Trigonal NdHI2 from first principles

This crystal was built from LaHI2 (R3m) by replacing La by Nd.

Method
We optimised the atoms and lattice with plane-wave rVV10 in VASP, keeping the symmetry. We then ran the hybrid HSE06+D3(BJ) (our DFT code) on the result.

Computing times, on virtual CPUs of a shared AMD EPYC server
Method | k-points | One run
rVV10 (VASP) | 10×10×10 | not given
mTASK (VASP) | 10×10×10 | not given
RS-DDH (our DFT code) | 6×6×6 | 2.2 min on 4 CPUs
HSE06+D3(BJ) (our DFT code) | 10×10×10 | 18 min on 16 CPUs
HSE06+D3(BJ) (VASP) | 6×6×6 | not given
One run is the wall time to compute the 4-atom cell from scratch, at fixed geometry with those k-points, plus any analysis of its bands, orbitals and charges, which differs between methods. One run of RS-DDH (our DFT code) leaves out the run for its permittivity.

Spin-orbit coupling is left out of the properties listed below, though the crystal holds I. The formation energy's elemental references include the I2 molecule. rVV10: Without U the 4f levels lie too near the Fermi level. HSE06+D3(BJ): An open 4f shell can settle in one of several states, which need not be the lowest. Bulk NdHI2 was computed with parallel spins. At its relaxed geometry under rVV10, the lower of two antiparallel starts ends about 80 meV per magnetic atom lower, so the moment, gap and stability given are not the ground state's. The geometry comes from the rVV10 functional, which tends to make lattice constants too large, by up to about 3%.

Structure
{"space_group": "R3m (No. 160, hexagonal axes)", "abc_angstrom": [4.156, 4.156, 23.107], "angles": [90, 90, 120], "sites": [["H", "3a", 0, 0, 0.6667], ["I", "3a", 0, 0, 0.4275], ["I", "3a", 0, 0, 0.2392], ["Nd", "3a", 0, 0, 0.9999]]}

Properties
Property | rVV10 | HSE06+D3(BJ)
Band gap (eV) | 0.48 | 0.00
Formation energy (eV/atom) | −1.472 | n/a
Spin moment per atom (μB) | 0.75 | 0.75
Volume per atom (Å³) | 28.80 | n/a

In rVV10 the valence edge is mainly Nd f; the conduction edge is mainly Nd f. The hybrid HSE06+D3(BJ) in the program VASP disagrees on the band gap, giving 2.81 eV. The hybrid RS-DDH in our DFT code disagrees on the band gap, giving 2.64 eV. rVV10 in our DFT code has no result, as its electronic state failed the program's own checks. LDA+U in our DFT code has no result, as its electronic state failed the program's own checks.

Stability
At 0 K, the machine-learned potential MACE-MPA-0+D3(BJ) finds no imaginary vibration in a supercell of 16 atoms.